Relaxed structures: Ag2CdZn3Ga2S8

A uniaxial stress strained Ag2CdZn3Ga2S8 along [010]. Positive strain is tensile. Indices refer to the conventional cell of the ordered crystal (P1). The atoms and the rest of the lattice relaxed, so that the only stress is the imposed one.

Ag2CdZn3Ga2S8 (P1), relaxed in r2SCAN (VASP):
16
Lattice="-0.0132 -6.4192 0.0008 -6.6811 -0.0017 -0.0011 0.0151 0.0079 -7.9148" pbc="T T T"
Ga -2.281 -3.176 -7.892
S -0.064 -2.544 -7.913
Ag -6.653 -0.038 -7.87
S -2.335 -5.45 -7.82
S -3.368 -2.301 -6.086
Zn -3.327 -6.378 -5.96
Zn -5.55 -3.161 -5.957
S -5.49 -5.512 -5.825
S -2.092 -5.708 -4.106
Ga -6.599 -6.365 -4.024
Ag -2.128 -3.17 -4.035
S -6.434 -2.239 -3.979
S -5.716 -5.51 -2.114
Cd -3.345 -6.397 -2.018
Zn -5.606 -3.177 -1.977
S -3.358 -2.515 -1.879

Ag2CdZn3Ga2S8 (P1), -3% uniaxial strain along [010], relaxed in r2SCAN (VASP):
16
Lattice="-0.0138 -6.453 0.0011 -6.4806 -0.0026 -0.001 0.0146 0.0082 -8.0278" pbc="T T T"
Ga -2.2 -3.193 -8.006
Ag -6.434 -0.062 -7.991
S -2.296 -5.463 -7.918
S -3.222 -2.302 -6.178
Zn -3.245 -6.416 -6.05
Zn -5.376 -3.181 -6.038
S -5.38 -5.527 -5.904
S -2.096 -5.744 -4.154
Ga -6.413 -6.396 -4.074
Ag -2.074 -3.219 -4.097
S -6.206 -2.232 -4.042
S -5.591 -5.525 -2.149
Cd -3.239 -6.444 -2.013
Zn -5.437 -3.198 -2.032
S -3.21 -2.522 -1.905
S -0.019 -2.565 -0.007

Ag2CdZn3Ga2S8 (P1), -3% uniaxial strain along [010], relaxed in PBEsol (VASP):
16
Lattice="-0.0115 -6.4094 0.0002 -6.4452 -0.0004 -0.002 0.0132 0.0071 -7.9397" pbc="T T T"
Ga -2.187 -3.168 -7.924
Ag -6.411 -0.056 -7.909
S -2.261 -5.439 -7.841
S -3.203 -2.293 -6.086
Zn -3.222 -6.379 -5.985
Zn -5.351 -3.163 -5.962
S -5.35 -5.497 -5.87
S -2.088 -5.675 -4.108
Ag -2.054 -3.194 -4.057
Ga -6.378 -6.35 -4.032
S -6.197 -2.231 -3.992
S -5.555 -5.492 -2.103
Cd -3.224 -6.405 -1.996
Zn -5.406 -3.177 -1.999
S -3.19 -2.505 -1.916
S -0.011 -2.522 -0.001

Ag2CdZn3Ga2S8 (P1), -1.5% uniaxial strain along [010], relaxed in r2SCAN (VASP):
16
Lattice="-0.0143 -6.4371 0.0004 -6.5808 -0.003 -0.0012 0.0147 0.0074 -7.9703" pbc="T T T"
S -2.316 -5.458 -7.869
Ga -2.239 -3.186 -7.948
Ag -6.545 -0.052 -7.926
S -3.295 -2.301 -6.132
Zn -3.282 -6.398 -6.004
Zn -5.462 -3.172 -5.999
S -5.433 -5.521 -5.863
S -2.094 -5.727 -4.129
Ag -2.106 -3.194 -4.064
Ga -6.506 -6.385 -4.05
S -6.323 -2.239 -4.013
S -5.656 -5.52 -2.131
Cd -3.295 -6.422 -2.015
Zn -5.522 -3.19 -2.009
S -3.287 -2.519 -1.891
S -0.049 -2.559 -0.006

Ag2CdZn3Ga2S8 (P1), -1.5% uniaxial strain along [010], relaxed in PBEsol (VASP):
16
Lattice="-0.0115 -6.3926 0.0002 -6.5449 -0.0001 -0.001 0.0148 0.0071 -7.8828" pbc="T T T"
Ga -2.225 -3.16 -7.866
S -2.278 -5.433 -7.786
Ag -6.519 -0.045 -7.848
S -3.275 -2.292 -6.04
Zn -3.265 -6.359 -5.935
Zn -5.435 -3.153 -5.926
S -5.405 -5.489 -5.828
S -2.085 -5.658 -4.08
Ga -6.469 -6.335 -4.004
Ag -2.083 -3.171 -4.025
S -6.313 -2.234 -3.963
S -5.614 -5.485 -2.084
Cd -3.272 -6.381 -1.993
Zn -5.491 -3.166 -1.977
S -3.264 -2.501 -1.902
S -0.041 -2.515 -0.001

Ag2CdZn3Ga2S8 (P1), +1.5% uniaxial strain along [010], relaxed in r2SCAN (VASP):
16
Lattice="-0.013 -6.4009 -0.0003 -6.7812 -0.0013 0.0015 0.0183 0.0065 -7.8616" pbc="T T T"
S -2.353 -5.443 -7.764
Ga -2.319 -3.167 -7.839
Ag -6.761 -0.028 -7.813
S -3.434 -2.301 -6.04
Zn -3.372 -6.359 -5.907
Zn -5.633 -3.15 -5.926
S -5.547 -5.501 -5.787
S -2.09 -5.692 -4.077
Ga -6.688 -6.345 -3.998
Ag -2.149 -3.149 -4.001
S -6.544 -2.24 -3.956
S -5.775 -5.502 -2.096
Cd -3.392 -6.374 -2.011
Zn -5.697 -3.166 -1.961
S -3.433 -2.513 -1.868
S -0.108 -2.545 -0.002

Ag2CdZn3Ga2S8 (P1), +1.5% uniaxial strain along [010], relaxed in PBEsol (VASP):
16
Lattice="-0.0114 -6.3552 0.0001 -6.7442 0.0002 0.0012 0.0179 0.0069 -7.7775" pbc="T T T"
Ga -2.299 -3.139 -7.758
S -2.315 -5.416 -7.687
Ag 0.009 -0.023 -7.731
Zn -5.599 -3.129 -5.861
S -3.41 -2.291 -5.95
Zn -3.356 -6.317 -5.847
S -5.521 -5.468 -5.75
Ga -6.656 -6.298 -3.952
S -2.087 -5.624 -4.031
Ag -2.133 -3.127 -3.958
S -6.536 -2.239 -3.912
Cd -3.377 -6.328 -1.991
S -5.741 -5.467 -2.047
Zn -5.659 -3.142 -1.937
S -3.408 -2.492 -1.874
S -0.094 -2.502 -0.001

Ag2CdZn3Ga2S8 (P1), +3% uniaxial strain along [010], relaxed in r2SCAN (VASP):
16
Lattice="-0.0134 -6.3814 -0.0004 -6.8815 -0.0016 0.0029 0.0201 0.0063 -7.8101" pbc="T T T"
Ga -2.359 -3.157 -7.787
Ag 0.008 -0.015 -7.754
S -2.375 -5.433 -7.714
S -3.501 -2.3 -5.996
Zn -3.412 -6.339 -5.861
Zn -5.716 -3.142 -5.902
S -5.604 -5.491 -5.747
Ga -6.778 -6.325 -3.969
S -2.089 -5.676 -4.048
Ag -2.172 -3.127 -3.968
S -6.652 -2.241 -3.936
S -5.84 -5.492 -2.073
Cd -3.445 -6.348 -2.008
Zn -5.786 -3.153 -1.946
S -3.506 -2.508 -1.856
S -0.137 -2.538 -0.006

Ag2CdZn3Ga2S8 (P1), +3% uniaxial strain along [010], relaxed in PBEsol (VASP):
16
Lattice="-0.0115 -6.3354 0 -6.8439 0.0004 0.0021 0.0192 0.0068 -7.7277" pbc="T T T"
Ga -2.336 -3.128 -7.708
Ag -0.002 -0.012 -7.678
S -2.335 -5.406 -7.64
S -3.476 -2.288 -5.908
Zn -3.399 -6.294 -5.804
Zn -5.68 -3.117 -5.828
S -5.58 -5.457 -5.714
S -2.089 -5.608 -4.005
Ga -6.748 -6.278 -3.928
Ag -2.158 -3.106 -3.93
S -6.648 -2.239 -3.888
Cd -3.429 -6.303 -1.988
S -5.805 -5.457 -2.03
Zn -5.746 -3.129 -1.918
S -3.478 -2.489 -1.864
S -0.12 -2.496 0

Ag2CdZn3Ga2S8 (P1), +3% uniaxial strain along [010], other dimensions held, relaxed in r2SCAN (VASP):
16
Lattice="-0.0137 -6.4192 0.0007 -6.8815 -0.002 -0.0012 0.0155 0.0077 -7.9147" pbc="T T T"
Ga -2.362 -3.174 -7.892
S -0.11 -2.548 -7.911
Ag 0.01 -0.01 -7.872
S -2.393 -5.462 -7.821
S -3.494 -2.313 -6.083
Zn -5.717 -3.16 -5.967
Zn -3.42 -6.373 -5.948
S -5.623 -5.526 -5.826
S -2.104 -5.715 -4.109
Ga -6.782 -6.364 -4.029
Ag -2.184 -3.147 -4.022
S -6.644 -2.252 -3.983
S -5.849 -5.524 -2.12
Cd -3.44 -6.383 -2.036
Zn -5.787 -3.173 -1.966
S -3.496 -2.52 -1.871

Ag2CdZn3Ga2S8 (P1), +3% uniaxial strain along [010], other dimensions held, relaxed in PBEsol (VASP):
16
Lattice="-0.0118 -6.3745 0 -6.8439 0 0 0.0167 0.0068 -7.8288" pbc="T T T"
Ga -2.336 -3.148 -7.81
Ag 0 -0.009 -7.785
S -2.35 -5.437 -7.738
S -3.467 -2.303 -5.993
Zn -3.402 -6.332 -5.881
Zn -5.682 -3.137 -5.901
S -5.596 -5.493 -5.787
S -2.104 -5.647 -4.056
Ga -6.752 -6.317 -3.981
Ag -2.169 -3.127 -3.982
S -6.641 -2.251 -3.94
S -5.815 -5.491 -2.068
Cd -3.425 -6.34 -2.009
Zn -5.744 -3.15 -1.95
S -3.467 -2.502 -1.881
S -0.108 -2.513 -0.001
